Relaxed structures: CoPt2Pd

In CoPt2Pd, every Pt atom was replaced by Ni, Ru or Au. Each began in the structure of CoPt2Pd, and the atoms and the lattice relaxed within its symmetry.

CoPt2Pd (P4/mmm), spin-polarized, relaxed in PBEsol (VASP) (doubtful):
{"group": "P4/mmm", "cell": {"a": 2.7, "c": 7.599}, "sites": [["Co", "1a", 0, 0, 0], ["Pd", "1b", 0, 0, 0.5], ["Pt", "2h", 0.5, 0.5, 0.2316]]}

CoNi2Pd (P4/mmm), spin-polarized, relaxed in PBEsol (VASP):
{"group": "P4/mmm", "cell": {"a": 2.563, "c": 7.014}, "sites": [["Co", "1a", 0, 0, 0], ["Ni", "2h", 0.5, 0.5, 0.23], ["Pd", "1b", 0, 0, 0.5]]}

CoRu2Pd (P4/mmm), spin-polarized, relaxed in PBEsol (VASP):
{"group": "P4/mmm", "cell": {"a": 2.62, "c": 7.472}, "sites": [["Co", "1a", 0, 0, 0], ["Pd", "1b", 0, 0, 0.5], ["Ru", "2h", 0.5, 0.5, 0.2306]]}

CoNi2Pd (P4/mmm), held on the lattice of CoPt2Pd, spin-polarized, relaxed in PBEsol (VASP):
{"group": "P4/mmm", "cell": {"a": 2.7, "c": 7.599}, "sites": [["Co", "1a", 0, 0, 0], ["Ni", "2h", 0.5, 0.5, 0.2265], ["Pd", "1b", 0, 0, 0.5]]}
